Relaxed structures: NbRh

In NbRh, one Rh atom in 12 (site 1 of 2) was replaced by Cu, Ag or Au. All runs used one cell of 24 atoms, in which the atoms and the lattice relaxed.

NbRh (Pmma), relaxed in HISS:
{"group": "Pmma", "cell": {"a": 13.555, "b": 2.822, "c": 4.813}, "sites": [["Nb", "2e", 0.25, 0, 0.0516], ["Nb", "4i", 0.0855, 0, 0.6699], ["Rh", "2f", 0.25, 0.5, 0.5342], ["Rh", "4j", 0.0823, 0.5, 0.1727]]}

Cu substituting for Rh (site 1 of 2) in NbRh (Pmma), 1 in 12, relaxed in r2SCAN:
{"group": "Amm2", "cell": {"a": 13.678, "b": 5.665, "c": 9.648}, "sites": [["Cu", "2a", 0, 0, 0.0099], ["Nb", "4d", 0, 0.2491, 0.7675], ["Nb", "4e", 0.5, 0.2496, 0.2285], ["Nb", "8f", 0.1664, 0.2482, 0.5847], ["Nb", "8f", 0.3336, 0.2492, 0.4163], ["Rh", "2a", 0, 0, 0.5161], ["Rh", "2b", 0.5, 0, 0.4838], ["Rh", "2b", 0.5, 0, 0.9838], ["Rh", "4c", 0.1649, 0, 0.8391], ["Rh", "4c", 0.1657, 0, 0.3342], ["Rh", "4c", 0.3326, 0, 0.6665], ["Rh", "4c", 0.3328, 0, 0.1654]]}

Cu substituting for Rh (site 1 of 2) in NbRh (Pmma), 1 in 12, relaxed in PBEsol:
{"group": "Amm2", "cell": {"a": 13.591, "b": 5.624, "c": 9.591}, "sites": [["Cu", "2a", 0, 0, 0.0091], ["Nb", "4d", 0, 0.2491, 0.766], ["Nb", "4e", 0.5, 0.2497, 0.2306], ["Nb", "8f", 0.1666, 0.2484, 0.5847], ["Nb", "8f", 0.3336, 0.2494, 0.4161], ["Rh", "2a", 0, 0, 0.5153], ["Rh", "2b", 0.5, 0, 0.485], ["Rh", "2b", 0.5, 0, 0.985], ["Rh", "4c", 0.1649, 0, 0.8387], ["Rh", "4c", 0.1657, 0, 0.3345], ["Rh", "4c", 0.3327, 0, 0.6661], ["Rh", "4c", 0.3328, 0, 0.1653]]}

Cu substituting for Rh (site 1 of 2) in NbRh (Pmma), 1 in 12, relaxed in HSE06:
{"group": "Amm2", "cell": {"a": 13.609, "b": 5.636, "c": 9.62}, "sites": [["Cu", "2a", 0, 0, 0.0094], ["Nb", "4d", 0, 0.2486, 0.7681], ["Nb", "4e", 0.5, 0.2495, 0.2276], ["Nb", "8f", 0.1667, 0.2472, 0.5843], ["Nb", "8f", 0.334, 0.249, 0.4168], ["Rh", "2a", 0, 0, 0.5163], ["Rh", "2b", 0.5, 0, 0.484], ["Rh", "2b", 0.5, 0, 0.9845], ["Rh", "4c", 0.1655, 0, 0.8388], ["Rh", "4c", 0.1656, 0, 0.3334], ["Rh", "4c", 0.3327, 0, 0.1657], ["Rh", "4c", 0.3329, 0, 0.6672]]}

Ag substituting for Rh (site 1 of 2) in NbRh (Pmma), 1 in 12, relaxed in r2SCAN:
{"group": "Amm2", "cell": {"a": 13.733, "b": 5.675, "c": 9.701}, "sites": [["Ag", "2a", 0, 0, 0.0093], ["Nb", "4d", 0, 0.249, 0.7643], ["Nb", "4e", 0.5, 0.2497, 0.2294], ["Nb", "8f", 0.1706, 0.2461, 0.5863], ["Nb", "8f", 0.3343, 0.2492, 0.4158], ["Rh", "2a", 0, 0, 0.5168], ["Rh", "2b", 0.5, 0, 0.4841], ["Rh", "2b", 0.5, 0, 0.985], ["Rh", "4c", 0.1655, 0, 0.3345], ["Rh", "4c", 0.1677, 0, 0.8375], ["Rh", "4c", 0.334, 0, 0.166], ["Rh", "4c", 0.3348, 0, 0.6666]]}

Ag substituting for Rh (site 1 of 2) in NbRh (Pmma), 1 in 12, relaxed in PBEsol:
{"group": "Amm2", "cell": {"a": 13.644, "b": 5.634, "c": 9.642}, "sites": [["Ag", "2a", 0, 0, 0.0085], ["Nb", "4d", 0, 0.2492, 0.7631], ["Nb", "4e", 0.5, 0.2497, 0.2315], ["Nb", "8f", 0.1705, 0.2464, 0.5863], ["Nb", "8f", 0.3343, 0.2493, 0.4156], ["Rh", "2a", 0, 0, 0.5157], ["Rh", "2b", 0.5, 0, 0.4854], ["Rh", "2b", 0.5, 0, 0.986], ["Rh", "4c", 0.1654, 0, 0.3348], ["Rh", "4c", 0.1675, 0, 0.8372], ["Rh", "4c", 0.334, 0, 0.1658], ["Rh", "4c", 0.3347, 0, 0.6661]]}

Ag substituting for Rh (site 1 of 2) in NbRh (Pmma), 1 in 12, relaxed in HSE06:
{"group": "Amm2", "cell": {"a": 13.66, "b": 5.645, "c": 9.672}, "sites": [["Ag", "2a", 0, 0, 0.0087], ["Nb", "4d", 0, 0.2488, 0.7643], ["Nb", "4e", 0.5, 0.2496, 0.2281], ["Nb", "8f", 0.1707, 0.2454, 0.5859], ["Nb", "8f", 0.3347, 0.249, 0.4165], ["Rh", "2a", 0, 0, 0.5167], ["Rh", "2b", 0.5, 0, 0.4843], ["Rh", "2b", 0.5, 0, 0.9857], ["Rh", "4c", 0.1656, 0, 0.3339], ["Rh", "4c", 0.1682, 0, 0.8374], ["Rh", "4c", 0.3339, 0, 0.1664], ["Rh", "4c", 0.3349, 0, 0.6674]]}

Au substituting for Rh (site 1 of 2) in NbRh (Pmma), 1 in 12, relaxed in r2SCAN:
{"group": "Amm2", "cell": {"a": 13.731, "b": 5.669, "c": 9.712}, "sites": [["Au", "2a", 0, 0, 0.0088], ["Nb", "4d", 0, 0.25, 0.7632], ["Nb", "4e", 0.5, 0.2496, 0.2293], ["Nb", "8f", 0.17, 0.247, 0.5865], ["Nb", "8f", 0.3343, 0.2493, 0.4164], ["Rh", "2a", 0, 0, 0.5146], ["Rh", "2b", 0.5, 0, 0.4847], ["Rh", "2b", 0.5, 0, 0.9849], ["Rh", "4c", 0.1663, 0, 0.3348], ["Rh", "4c", 0.1678, 0, 0.8371], ["Rh", "4c", 0.3342, 0, 0.1662], ["Rh", "4c", 0.3345, 0, 0.6671]]}

Au substituting for Rh (site 1 of 2) in NbRh (Pmma), 1 in 12, relaxed in PBEsol:
{"group": "Amm2", "cell": {"a": 13.642, "b": 5.629, "c": 9.652}, "sites": [["Au", "2a", 0, 0, 0.0083], ["Nb", "4d", 0, 0.25, 0.7623], ["Nb", "4e", 0.5, 0.2497, 0.2316], ["Nb", "8f", 0.17, 0.2471, 0.5863], ["Nb", "8f", 0.3343, 0.2494, 0.4161], ["Rh", "2a", 0, 0, 0.5136], ["Rh", "2b", 0.5, 0, 0.4859], ["Rh", "2b", 0.5, 0, 0.9861], ["Rh", "4c", 0.1662, 0, 0.3349], ["Rh", "4c", 0.1676, 0, 0.8368], ["Rh", "4c", 0.3341, 0, 0.1659], ["Rh", "4c", 0.3345, 0, 0.6667]]}

Au substituting for Rh (site 1 of 2) in NbRh (Pmma), 1 in 12, relaxed in r2SCAN+SOC:
{"group": "Amm2", "cell": {"a": 13.728, "b": 5.67, "c": 9.712}, "sites": [["Au", "2a", 0, 0, 0.0088], ["Nb", "4d", 0, 0.2499, 0.2632], ["Nb", "4e", 0.5, 0.2496, 0.2292], ["Nb", "8f", 0.1698, 0.2471, 0.5864], ["Nb", "8f", 0.3343, 0.2493, 0.4165], ["Rh", "2a", 0, 0, 0.5143], ["Rh", "2b", 0.5, 0, 0.4847], ["Rh", "2b", 0.5, 0, 0.9849], ["Rh", "4c", 0.1663, 0, 0.3348], ["Rh", "4c", 0.1677, 0, 0.8371], ["Rh", "4c", 0.3341, 0, 0.1663], ["Rh", "4c", 0.3345, 0, 0.6673]]}

Au substituting for Rh (site 1 of 2) in NbRh (Pmma), 1 in 12, relaxed in HSE06:
{"group": "Amm2", "cell": {"a": 13.656, "b": 5.639, "c": 9.681}, "sites": [["Au", "2a", 0, 0, 0.0081], ["Nb", "4d", 0, 0.25, 0.263], ["Nb", "4e", 0.5, 0.2494, 0.2278], ["Nb", "8f", 0.1698, 0.2466, 0.5863], ["Nb", "8f", 0.3345, 0.2491, 0.4172], ["Rh", "2a", 0, 0, 0.5138], ["Rh", "2b", 0.5, 0, 0.4848], ["Rh", "2b", 0.5, 0, 0.9851], ["Rh", "4c", 0.1667, 0, 0.3346], ["Rh", "4c", 0.1682, 0, 0.8373], ["Rh", "4c", 0.3342, 0, 0.1666], ["Rh", "4c", 0.3346, 0, 0.6679]]}

Au substituting for Rh (site 1 of 2) in NbRh (Pmma), 1 in 12, relaxed in HISS:
{"group": "Amm2", "cell": {"a": 13.609, "b": 5.638, "c": 9.666}, "sites": [["Au", "2a", 0, 0, 0.0077], ["Nb", "4d", 0, 0.2497, 0.2632], ["Nb", "4e", 0.5, 0.2491, 0.2247], ["Nb", "8f", 0.1695, 0.2466, 0.5863], ["Nb", "8f", 0.3341, 0.2489, 0.4185], ["Rh", "2a", 0, 0, 0.5129], ["Rh", "2b", 0.5, 0, 0.4839], ["Rh", "2b", 0.5, 0, 0.9838], ["Rh", "4c", 0.1672, 0, 0.3345], ["Rh", "4c", 0.1684, 0, 0.8374], ["Rh", "4c", 0.3346, 0, 0.1672], ["Rh", "4c", 0.335, 0, 0.669]]}
